Relaxed structures: CrPt

One point defect at a time was put into CrPt: Cr vacancy; Pt-on-Cr antisite; Cr-on-Pt antisite. The perfect cell has 32 atoms. Its lattice was held, and the atoms relaxed.

A neutral Cr vacancy in CrPt (P4/mmm), 32-atom cell, spin-polarized, not the ground state, relaxed in PBEsol (doubtful):
{"group": "I4/mmm", "cell": {"a": 10.525, "c": 7.611}, "sites": [["Cr", "2b", 0, 0, 0.5], ["Cr", "4c", 0, 0.5, 0], ["Cr", "8h", 0.2496, 0.2496, 0.5], ["Cr", "8i", 0, 0.2486, 0], ["Cr", "8j", 0, 0.2499, 0.5], ["Pt", "16k", 0.1251, 0.3749, 0.25], ["Pt", "16m", 0.1245, 0.1245, 0.2498]]}

A neutral Pt-on-Cr antisite in CrPt (P4/mmm), 32-atom cell, spin-polarized, not the ground state, relaxed in PBEsol (doubtful):
{"group": "I4/mmm", "cell": {"a": 10.525, "c": 7.611}, "sites": [["Cr", "2b", 0, 0, 0.5], ["Cr", "4c", 0, 0.5, 0], ["Cr", "8h", 0.2492, 0.2492, 0.5], ["Cr", "8i", 0, 0.2525, 0], ["Cr", "8j", 0, 0.251, 0.5], ["Pt", "2a", 0, 0, 0], ["Pt", "16k", 0.1246, 0.3754, 0.25], ["Pt", "16m", 0.1261, 0.1261, 0.2549]]}

A neutral Cr-on-Pt antisite in CrPt (P4/mmm), 32-atom cell, spin-polarized, not the ground state, relaxed in PBEsol:
{"group": "I4/mmm", "cell": {"a": 10.525, "c": 7.611}, "sites": [["Cr", "2a", 0, 0, 0], ["Cr", "16k", 0.122, 0.378, 0.25], ["Cr", "16m", 0.1165, 0.1165, 0.2434], ["Pt", "2b", 0, 0, 0.5], ["Pt", "4c", 0, 0.5, 0], ["Pt", "8h", 0.2498, 0.2498, 0], ["Pt", "8i", 0, 0.2482, 0], ["Pt", "8j", 0, 0.2499, 0.5]]}
